Relaxed structures: SnSi3C2Ge2

Biaxial strain was applied to SnSi3C2Ge2 in the (001) plane. Positive strain is tensile. Indices refer to the conventional cell of the ordered crystal (Pmm2). The atoms and the rest of the lattice relaxed, so that the only stress is the imposed one.

SnSi3C2Ge2 (Pmm2), relaxed in r2SCAN (VASP):
{"group": "Pmm2", "cell": {"a": 3.141, "b": 7.821, "c": 5.404}, "sites": [["C", "2g", 0, 0.2019, 0.7366], ["Ge", "1c", 0.5, 0, 0.2507], ["Ge", "1d", 0.5, 0.5, 0.3501], ["Si", "1a", 0, 0, 0.9185], ["Si", "2h", 0.5, 0.2252, 0.5507], ["Sn", "1b", 0, 0.5, 0.9059]]}

SnSi3C2Ge2 (Pmm2), relaxed in PBEsol (GPAW):
{"group": "Pmm2", "cell": {"a": 3.128, "b": 7.837, "c": 5.404}, "sites": [["C", "2g", 0, 0.2042, 0.7398], ["Ge", "1c", 0.5, 0, 0.2538], ["Ge", "1d", 0.5, 0.5, 0.3464], ["Si", "1a", 0, 0, 0.9169], ["Si", "2h", 0.5, 0.2265, 0.5515], ["Sn", "1b", 0, 0.5, 0.9003]]}

SnSi3C2Ge2 (Pmm2), relaxed in SCAN (VASP):
{"group": "Pmm2", "cell": {"a": 3.133, "b": 7.839, "c": 5.407}, "sites": [["C", "2g", 0, 0.2013, 0.7359], ["Ge", "1c", 0.5, 0, 0.251], ["Ge", "1d", 0.5, 0.5, 0.3523], ["Si", "1a", 0, 0, 0.9172], ["Si", "2h", 0.5, 0.225, 0.5512], ["Sn", "1b", 0, 0.5, 0.9053]]}

SnSi3C2Ge2 (Pmm2), +1% biaxial strain in the (001) plane, relaxed in r2SCAN (VASP):
{"group": "Pmm2", "cell": {"a": 3.172, "b": 7.9, "c": 5.364}, "sites": [["C", "2g", 0, 0.2014, 0.736], ["Ge", "1c", 0.5, 0, 0.2501], ["Ge", "1d", 0.5, 0.5, 0.3528], ["Si", "1a", 0, 0, 0.9174], ["Si", "2h", 0.5, 0.2247, 0.5507], ["Sn", "1b", 0, 0.5, 0.9063]]}

SnSi3C2Ge2 (Pmm2), +1% biaxial strain in the (001) plane, relaxed in PBEsol (GPAW):
{"group": "Pmm2", "cell": {"a": 3.159, "b": 7.914, "c": 5.363}, "sites": [["C", "2g", 0, 0.2036, 0.7392], ["Ge", "1c", 0.5, 0, 0.2534], ["Ge", "1d", 0.5, 0.5, 0.3489], ["Si", "1a", 0, 0, 0.9159], ["Si", "2h", 0.5, 0.2261, 0.5517], ["Sn", "1b", 0, 0.5, 0.9]]}

SnSi3C2Ge2 (Pmm2), +2% biaxial strain in the (001) plane, relaxed in r2SCAN (VASP):
{"group": "Pmm2", "cell": {"a": 3.203, "b": 7.978, "c": 5.322}, "sites": [["C", "2g", 0, 0.2008, 0.7354], ["Ge", "1c", 0.5, 0, 0.2494], ["Ge", "1d", 0.5, 0.5, 0.3557], ["Si", "1a", 0, 0, 0.9162], ["Si", "2h", 0.5, 0.2241, 0.5507], ["Sn", "1b", 0, 0.5, 0.9065]]}

SnSi3C2Ge2 (Pmm2), +2% biaxial strain in the (001) plane, relaxed in PBEsol (GPAW):
{"group": "Pmm2", "cell": {"a": 3.19, "b": 7.993, "c": 5.319}, "sites": [["C", "2g", 0, 0.203, 0.7386], ["Ge", "1c", 0.5, 0, 0.2529], ["Ge", "1d", 0.5, 0.5, 0.3518], ["Si", "1a", 0, 0, 0.9148], ["Si", "2h", 0.5, 0.2256, 0.5518], ["Sn", "1b", 0, 0.5, 0.8998]]}

SnSi3C2Ge2 (Pmm2), +3% biaxial strain in the (001) plane, relaxed in r2SCAN (VASP):
{"group": "Pmm2", "cell": {"a": 3.235, "b": 8.057, "c": 5.279}, "sites": [["C", "2g", 0, 0.2001, 0.7347], ["Ge", "1c", 0.5, 0, 0.2487], ["Ge", "1d", 0.5, 0.5, 0.3585], ["Si", "1a", 0, 0, 0.9152], ["Si", "2h", 0.5, 0.2235, 0.5507], ["Sn", "1b", 0, 0.5, 0.9067]]}

SnSi3C2Ge2 (Pmm2), +3% biaxial strain in the (001) plane, relaxed in PBEsol (GPAW):
{"group": "Pmm2", "cell": {"a": 3.222, "b": 8.071, "c": 5.274}, "sites": [["C", "2g", 0, 0.2023, 0.7378], ["Ge", "1c", 0.5, 0, 0.2522], ["Ge", "1d", 0.5, 0.5, 0.3549], ["Si", "1a", 0, 0, 0.9137], ["Si", "2h", 0.5, 0.2251, 0.552], ["Sn", "1b", 0, 0.5, 0.8996]]}

SnSi3C2Ge2 (Pmm2), +3% biaxial strain in the (001) plane, relaxed in SCAN (VASP):
{"group": "Pmm2", "cell": {"a": 3.227, "b": 8.074, "c": 5.279}, "sites": [["C", "2g", 0, 0.1993, 0.7338], ["Ge", "1c", 0.5, 0, 0.2485], ["Ge", "1d", 0.5, 0.5, 0.3627], ["Si", "1a", 0, 0, 0.9133], ["Si", "2h", 0.5, 0.2231, 0.5513], ["Sn", "1b", 0, 0.5, 0.9053]]}

SnSi3C2Ge2 (Pmm2), +3% biaxial strain in the (001) plane, other dimensions held, relaxed in r2SCAN (VASP):
{"group": "Pmm2", "cell": {"a": 3.235, "b": 8.057, "c": 5.405}, "sites": [["C", "2g", 0, 0.1983, 0.7328], ["Ge", "1c", 0.5, 0, 0.2475], ["Ge", "1d", 0.5, 0.5, 0.3592], ["Si", "1a", 0, 0, 0.9153], ["Si", "2h", 0.5, 0.2228, 0.5516], ["Sn", "1b", 0, 0.5, 0.9091]]}

SnSi3C2Ge2 (Pmm2), +3% biaxial strain in the (001) plane, other dimensions held, relaxed in PBEsol (GPAW):
{"group": "Pmm2", "cell": {"a": 3.222, "b": 8.071, "c": 5.405}, "sites": [["C", "2g", 0, 0.2003, 0.7358], ["Ge", "1c", 0.5, 0, 0.2514], ["Ge", "1d", 0.5, 0.5, 0.3558], ["Si", "1a", 0, 0, 0.9142], ["Si", "2h", 0.5, 0.2242, 0.553], ["Sn", "1b", 0, 0.5, 0.9009]]}
